Relaxed structures: Hf5CN4

Biaxial strain was applied to Hf5CN4 in the (0001) plane. Positive strain is tensile. Indices refer to the conventional cell of the ordered crystal (R-3m). On the cubic axes of the simpler crystal in which C and N aren't told apart, (0001) is of the type {111}. The atoms and the rest of the lattice relaxed, so that the only stress is the imposed one.

Hf5CN4 (R-3m), +1% biaxial strain in the (0001) plane, relaxed in PBEsol (VASP):
{"group": "R-3m", "cell": {"a": 3.229, "c": 38.721}, "sites": [["C", "3b", 0, 0, 0.5], ["Hf", "3a", 0, 0, 0], ["Hf", "6c", 0, 0, 0.1999], ["Hf", "6c", 0, 0, 0.3993], ["N", "6c", 0, 0, 0.0985], ["N", "6c", 0, 0, 0.3001]]}

Hf5CN4 (R-3m), +2% biaxial strain in the (0001) plane, relaxed in PBEsol (VASP):
{"group": "R-3m", "cell": {"a": 3.261, "c": 38.445}, "sites": [["C", "3b", 0, 0, 0.5], ["Hf", "3a", 0, 0, 0], ["Hf", "6c", 0, 0, 0.1999], ["Hf", "6c", 0, 0, 0.3992], ["N", "6c", 0, 0, 0.0984], ["N", "6c", 0, 0, 0.3001]]}

Hf5CN4 (R-3m), +3% biaxial strain in the (0001) plane, relaxed in PBEsol (VASP):
{"group": "R-3m", "cell": {"a": 3.293, "c": 38.178}, "sites": [["C", "3b", 0, 0, 0.5], ["Hf", "3a", 0, 0, 0], ["Hf", "6c", 0, 0, 0.1999], ["Hf", "6c", 0, 0, 0.3992], ["N", "6c", 0, 0, 0.0983], ["N", "6c", 0, 0, 0.3001]]}

Hf5CN4 (R-3m), +3% biaxial strain in the (0001) plane, other dimensions held, relaxed in PBEsol (VASP):
{"group": "R-3m", "cell": {"a": 3.293, "c": 39.02}, "sites": [["C", "3b", 0, 0, 0.5], ["Hf", "3a", 0, 0, 0], ["Hf", "6c", 0, 0, 0.1998], ["Hf", "6c", 0, 0, 0.3992], ["N", "6c", 0, 0, 0.0983], ["N", "6c", 0, 0, 0.3001]]}
